Relaxed structures: TiSSe

A uniaxial stress strained a sheet of TiSSe in its plane, at right angles to a shortest lattice vector. Positive strain is tensile. The atoms and the rest of the lattice relaxed, so that the only stress is the imposed one.

A sheet of TiSSe, relaxed in LDA (VASP):
3
Lattice="0 3.3829 0 -2.9297 -1.6915 0 0 0 15.9752" pbc="T T F"
Se -1.953 0 6.51
Ti -0.977 1.691 8.126
S 0 0 9.462

A sheet of TiSSe, +1% uniaxial strain in its plane, at right angles to a shortest lattice vector, relaxed in PBEsol (GPAW):
3
Lattice="0 3.4066 0 -2.9859 -1.7033 0 0 0 15.9752" pbc="T T F"
Se -1.995 0 6.507
Ti -0.997 1.703 8.125
S -2.98 1.703 9.466

A sheet of TiSSe, +2% uniaxial strain in its plane, at right angles to a shortest lattice vector, relaxed in PBEsol (GPAW):
3
Lattice="0 3.3993 0 -3.0155 -1.6997 0 0 0 15.9752" pbc="T T F"
Se -2.018 0 6.512
Ti -1.009 1.7 8.126
S -3.003 1.7 9.46

A sheet of TiSSe, +4% uniaxial strain in its plane, at right angles to a shortest lattice vector, relaxed in PBEsol (GPAW):
3
Lattice="0 3.3852 0 -3.0746 -1.6926 0 0 0 15.9752" pbc="T T F"
Se -2.064 0 6.522
Ti -1.034 1.693 8.128
S -3.051 1.693 9.448

A sheet of TiSSe, +4% uniaxial strain in its plane, at right angles to a shortest lattice vector, relaxed in LDA (VASP):
3
Lattice="0 3.3533 0 -3.047 -1.6767 0 0 0 15.9752" pbc="T T F"
Se -2.047 0 6.53
Ti -1.025 1.677 8.129
S -3.023 1.677 9.439

A sheet of TiSSe, +4% uniaxial strain in its plane, at right angles to a shortest lattice vector, relaxed in r2SCAN (VASP):
3
Lattice="0 3.4648 0 -3.144 -1.7324 0 0 0 15.9752" pbc="T T F"
Se -2.107 0 6.551
Ti -1.055 1.732 8.123
S -3.126 1.732 9.424

A sheet of TiSSe, +4% uniaxial strain in its plane, at right angles to a shortest lattice vector, other dimensions held, relaxed in PBEsol (GPAW):
3
Lattice="0 3.4137 0 -3.0746 -1.7069 0 0 0 15.9752" pbc="T T F"
Se -2.061 0 6.528
Ti -1.034 1.707 8.129
S -3.055 1.707 9.441
